Relaxed structures: MgZnTe2

Biaxial strain was applied to MgZnTe2 in the (001) plane. Positive strain is tensile. The atoms and the rest of the lattice relaxed, so that the only stress is the imposed one.

MgZnTe2 (P-4m2), relaxed in LAK (VASP):
{"group": "P-4m2", "cell": {"a": 4.489, "c": 6.426}, "sites": [["Mg", "1b", 0.5, 0.5, 0], ["Te", "2g", 0, 0.5, 0.738], ["Zn", "1d", 0, 0, 0.5]]}

MgZnTe2 (P-4m2), -1.5% biaxial strain in the (001) plane, relaxed in PBEsol (Quantum ESPRESSO):
{"group": "P-4m2", "cell": {"a": 4.332, "c": 6.427}, "sites": [["Mg", "1b", 0.5, 0.5, 0], ["Te", "2g", 0, 0.5, 0.7339], ["Zn", "1d", 0, 0, 0.5]]}

MgZnTe2 (P-4m2), -1.5% biaxial strain in the (001) plane, relaxed in PBE (GPAW):
{"group": "P-4m2", "cell": {"a": 4.398, "c": 6.492}, "sites": [["Mg", "1b", 0.5, 0.5, 0], ["Te", "2g", 0, 0.5, 0.7354], ["Zn", "1d", 0, 0, 0.5]]}

MgZnTe2 (P-4m2), -1.5% biaxial strain in the (001) plane, relaxed in LAK (VASP):
{"group": "P-4m2", "cell": {"a": 4.421, "c": 6.531}, "sites": [["Mg", "1b", 0.5, 0.5, 0], ["Te", "2g", 0, 0.5, 0.7377], ["Zn", "1d", 0, 0, 0.5]]}

MgZnTe2 (P-4m2), -3% biaxial strain in the (001) plane, relaxed in PBEsol (Quantum ESPRESSO):
{"group": "P-4m2", "cell": {"a": 4.266, "c": 6.535}, "sites": [["Mg", "1b", 0.5, 0.5, 0], ["Te", "2g", 0, 0.5, 0.7338], ["Zn", "1d", 0, 0, 0.5]]}

MgZnTe2 (P-4m2), -3% biaxial strain in the (001) plane, relaxed in PBE (GPAW):
{"group": "P-4m2", "cell": {"a": 4.331, "c": 6.597}, "sites": [["Mg", "1b", 0.5, 0.5, 0], ["Te", "2g", 0, 0.5, 0.7353], ["Zn", "1d", 0, 0, 0.5]]}

MgZnTe2 (P-4m2), -3% biaxial strain in the (001) plane, relaxed in LAK (VASP):
{"group": "P-4m2", "cell": {"a": 4.354, "c": 6.644}, "sites": [["Mg", "1b", 0.5, 0.5, 0], ["Te", "2g", 0, 0.5, 0.7376], ["Zn", "1d", 0, 0, 0.5]]}

MgZnTe2 (P-4m2), -4.5% biaxial strain in the (001) plane, relaxed in PBEsol (Quantum ESPRESSO):
{"group": "P-4m2", "cell": {"a": 4.2, "c": 6.641}, "sites": [["Mg", "1b", 0.5, 0.5, 0], ["Te", "2g", 0, 0.5, 0.7339], ["Zn", "1d", 0, 0, 0.5]]}

MgZnTe2 (P-4m2), -4.5% biaxial strain in the (001) plane, relaxed in PBE (GPAW):
{"group": "P-4m2", "cell": {"a": 4.264, "c": 6.7}, "sites": [["Mg", "1b", 0.5, 0.5, 0], ["Te", "2g", 0, 0.5, 0.7353], ["Zn", "1d", 0, 0, 0.5]]}

MgZnTe2 (P-4m2), -4.5% biaxial strain in the (001) plane, relaxed in LAK (VASP):
{"group": "P-4m2", "cell": {"a": 4.286, "c": 6.73}, "sites": [["Mg", "1b", 0.5, 0.5, 0], ["Te", "2g", 0, 0.5, 0.7376], ["Zn", "1d", 0, 0, 0.5]]}

MgZnTe2 (P-4m2), -4.5% biaxial strain in the (001) plane, other dimensions held, relaxed in PBEsol (Quantum ESPRESSO):
{"group": "P-4m2", "cell": {"a": 4.2, "c": 6.317}, "sites": [["Mg", "1b", 0.5, 0.5, 0], ["Te", "2g", 0, 0.5, 0.7347], ["Zn", "1d", 0, 0, 0.5]]}

MgZnTe2 (P-4m2), -4.5% biaxial strain in the (001) plane, other dimensions held, relaxed in PBE (GPAW):
{"group": "P-4m2", "cell": {"a": 4.264, "c": 6.385}, "sites": [["Mg", "1b", 0.5, 0.5, 0], ["Te", "2g", 0, 0.5, 0.7358], ["Zn", "1d", 0, 0, 0.5]]}

MgZnTe2 (P-4m2), -4.5% biaxial strain in the (001) plane, other dimensions held, relaxed in LAK (VASP):
{"group": "P-4m2", "cell": {"a": 4.286, "c": 6.427}, "sites": [["Mg", "1b", 0.5, 0.5, 0], ["Te", "2g", 0, 0.5, 0.738], ["Zn", "1d", 0, 0, 0.5]]}
